Relaxed structures: Sn7Ge2Si7

Hydrostatic pressure was applied to Sn7Ge2Si7. The atoms and the lattice relaxed at each pressure.

Sn7Ge2Si7 (P3m1), unstable to distortion according to a learned potential, relaxed in PBEsol (GPAW):
{"group": "P3m1", "cell": {"a": 4.174, "c": 27.754}, "sites": [["Ge", "1b", "1/3", "2/3", 0.5823], ["Ge", "1b", "1/3", "2/3", 0.6717], ["Si", "1a", 0, 0, 0.0332], ["Si", "1a", 0, 0, 0.4724], ["Si", "1a", 0, 0, 0.5568], ["Si", "1a", 0, 0, 0.7991], ["Si", "1a", 0, 0, 0.9485], ["Si", "1b", "1/3", "2/3", 0.0554], ["Si", "1c", "2/3", "1/3", 0.9258], ["Sn", "1a", 0, 0, 0.1945], ["Sn", "1a", 0, 0, 0.2941], ["Sn", "1a", 0, 0, 0.7062], ["Sn", "1b", "1/3", "2/3", 0.1491], ["Sn", "1c", "2/3", "1/3", 0.3391], ["Sn", "1c", "2/3", "1/3", 0.4404], ["Sn", "1c", "2/3", "1/3", 0.8315]]}

Sn7Ge2Si7 (P3m1), at 1 GPa, relaxed in r2SCAN (VASP):
{"group": "P3m1", "cell": {"a": 4.168, "c": 27.715}, "sites": [["Ge", "1b", "1/3", "2/3", 0.5825], ["Ge", "1b", "1/3", "2/3", 0.6715], ["Si", "1a", 0, 0, 0.0332], ["Si", "1a", 0, 0, 0.4725], ["Si", "1a", 0, 0, 0.5568], ["Si", "1a", 0, 0, 0.7987], ["Si", "1a", 0, 0, 0.9485], ["Si", "1b", "1/3", "2/3", 0.0559], ["Si", "1c", "2/3", "1/3", 0.9253], ["Sn", "1a", 0, 0, 0.1947], ["Sn", "1a", 0, 0, 0.2943], ["Sn", "1a", 0, 0, 0.7058], ["Sn", "1b", "1/3", "2/3", 0.1495], ["Sn", "1c", "2/3", "1/3", 0.3392], ["Sn", "1c", "2/3", "1/3", 0.4405], ["Sn", "1c", "2/3", "1/3", 0.831]]}

Sn7Ge2Si7 (P3m1), at 1 GPa, relaxed in PBEsol (GPAW):
{"group": "P3m1", "cell": {"a": 4.15, "c": 27.616}, "sites": [["Ge", "1b", "1/3", "2/3", 0.5823], ["Ge", "1b", "1/3", "2/3", 0.6716], ["Si", "1a", 0, 0, 0.0333], ["Si", "1a", 0, 0, 0.4724], ["Si", "1a", 0, 0, 0.5569], ["Si", "1a", 0, 0, 0.7992], ["Si", "1a", 0, 0, 0.9484], ["Si", "1b", "1/3", "2/3", 0.0551], ["Si", "1c", "2/3", "1/3", 0.926], ["Sn", "1a", 0, 0, 0.1945], ["Sn", "1a", 0, 0, 0.2939], ["Sn", "1a", 0, 0, 0.7063], ["Sn", "1b", "1/3", "2/3", 0.1488], ["Sn", "1c", "2/3", "1/3", 0.3393], ["Sn", "1c", "2/3", "1/3", 0.4403], ["Sn", "1c", "2/3", "1/3", 0.8317]]}

Sn7Ge2Si7 (P3m1), at 2 GPa, relaxed in r2SCAN (VASP):
{"group": "P3m1", "cell": {"a": 4.146, "c": 27.594}, "sites": [["Ge", "1b", "1/3", "2/3", 0.5825], ["Ge", "1b", "1/3", "2/3", 0.6714], ["Si", "1a", 0, 0, 0.0332], ["Si", "1a", 0, 0, 0.4726], ["Si", "1a", 0, 0, 0.5569], ["Si", "1a", 0, 0, 0.7987], ["Si", "1a", 0, 0, 0.9484], ["Si", "1b", "1/3", "2/3", 0.0557], ["Si", "1c", "2/3", "1/3", 0.9255], ["Sn", "1a", 0, 0, 0.1947], ["Sn", "1a", 0, 0, 0.2942], ["Sn", "1a", 0, 0, 0.7059], ["Sn", "1b", "1/3", "2/3", 0.1492], ["Sn", "1c", "2/3", "1/3", 0.3394], ["Sn", "1c", "2/3", "1/3", 0.4405], ["Sn", "1c", "2/3", "1/3", 0.8312]]}

Sn7Ge2Si7 (P3m1), at 2 GPa, relaxed in PBEsol (GPAW):
{"group": "P3m1", "cell": {"a": 4.128, "c": 27.491}, "sites": [["Ge", "1b", "1/3", "2/3", 0.5823], ["Ge", "1b", "1/3", "2/3", 0.6716], ["Si", "1a", 0, 0, 0.0333], ["Si", "1a", 0, 0, 0.4725], ["Si", "1a", 0, 0, 0.5571], ["Si", "1a", 0, 0, 0.7993], ["Si", "1a", 0, 0, 0.9483], ["Si", "1b", "1/3", "2/3", 0.0548], ["Si", "1c", "2/3", "1/3", 0.9262], ["Sn", "1a", 0, 0, 0.1944], ["Sn", "1a", 0, 0, 0.2938], ["Sn", "1a", 0, 0, 0.7064], ["Sn", "1b", "1/3", "2/3", 0.1484], ["Sn", "1c", "2/3", "1/3", 0.3394], ["Sn", "1c", "2/3", "1/3", 0.4403], ["Sn", "1c", "2/3", "1/3", 0.8319]]}

Sn7Ge2Si7 (P3m1), at 3 GPa, relaxed in r2SCAN (VASP):
{"group": "P3m1", "cell": {"a": 4.126, "c": 27.483}, "sites": [["Ge", "1b", "1/3", "2/3", 0.5824], ["Ge", "1b", "1/3", "2/3", 0.6714], ["Si", "1a", 0, 0, 0.0332], ["Si", "1a", 0, 0, 0.4727], ["Si", "1a", 0, 0, 0.557], ["Si", "1a", 0, 0, 0.7988], ["Si", "1a", 0, 0, 0.9484], ["Si", "1b", "1/3", "2/3", 0.0554], ["Si", "1c", "2/3", "1/3", 0.9256], ["Sn", "1a", 0, 0, 0.1947], ["Sn", "1a", 0, 0, 0.2941], ["Sn", "1a", 0, 0, 0.706], ["Sn", "1b", "1/3", "2/3", 0.1489], ["Sn", "1c", "2/3", "1/3", 0.3396], ["Sn", "1c", "2/3", "1/3", 0.4405], ["Sn", "1c", "2/3", "1/3", 0.8314]]}

Sn7Ge2Si7 (P3m1), at 3 GPa, relaxed in PBEsol (GPAW):
{"group": "P3m1", "cell": {"a": 4.108, "c": 27.377}, "sites": [["Ge", "1b", "1/3", "2/3", 0.5822], ["Ge", "1b", "1/3", "2/3", 0.6715], ["Si", "1a", 0, 0, 0.0333], ["Si", "1a", 0, 0, 0.4726], ["Si", "1a", 0, 0, 0.5572], ["Si", "1a", 0, 0, 0.7994], ["Si", "1a", 0, 0, 0.9482], ["Si", "1b", "1/3", "2/3", 0.0545], ["Si", "1c", "2/3", "1/3", 0.9264], ["Sn", "1a", 0, 0, 0.1944], ["Sn", "1a", 0, 0, 0.2936], ["Sn", "1a", 0, 0, 0.7066], ["Sn", "1b", "1/3", "2/3", 0.1481], ["Sn", "1c", "2/3", "1/3", 0.3396], ["Sn", "1c", "2/3", "1/3", 0.4403], ["Sn", "1c", "2/3", "1/3", 0.8322]]}

Sn7Ge2Si7 (P3m1), at 4 GPa, relaxed in r2SCAN (VASP):
{"group": "P3m1", "cell": {"a": 4.107, "c": 27.38}, "sites": [["Ge", "1b", "1/3", "2/3", 0.5824], ["Ge", "1b", "1/3", "2/3", 0.6713], ["Si", "1a", 0, 0, 0.0331], ["Si", "1a", 0, 0, 0.4728], ["Si", "1a", 0, 0, 0.5572], ["Si", "1a", 0, 0, 0.7988], ["Si", "1a", 0, 0, 0.9483], ["Si", "1b", "1/3", "2/3", 0.0552], ["Si", "1c", "2/3", "1/3", 0.9257], ["Sn", "1a", 0, 0, 0.1947], ["Sn", "1a", 0, 0, 0.294], ["Sn", "1a", 0, 0, 0.7061], ["Sn", "1b", "1/3", "2/3", 0.1486], ["Sn", "1c", "2/3", "1/3", 0.3397], ["Sn", "1c", "2/3", "1/3", 0.4405], ["Sn", "1c", "2/3", "1/3", 0.8315]]}

Sn7Ge2Si7 (P3m1), at 4 GPa, relaxed in PBEsol (GPAW):
{"group": "P3m1", "cell": {"a": 4.089, "c": 27.27}, "sites": [["Ge", "1b", "1/3", "2/3", 0.5822], ["Ge", "1b", "1/3", "2/3", 0.6714], ["Si", "1a", 0, 0, 0.0333], ["Si", "1a", 0, 0, 0.4726], ["Si", "1a", 0, 0, 0.5573], ["Si", "1a", 0, 0, 0.7994], ["Si", "1a", 0, 0, 0.9482], ["Si", "1b", "1/3", "2/3", 0.0542], ["Si", "1c", "2/3", "1/3", 0.9266], ["Sn", "1a", 0, 0, 0.1944], ["Sn", "1a", 0, 0, 0.2935], ["Sn", "1a", 0, 0, 0.7067], ["Sn", "1b", "1/3", "2/3", 0.1478], ["Sn", "1c", "2/3", "1/3", 0.3397], ["Sn", "1c", "2/3", "1/3", 0.4403], ["Sn", "1c", "2/3", "1/3", 0.8323]]}
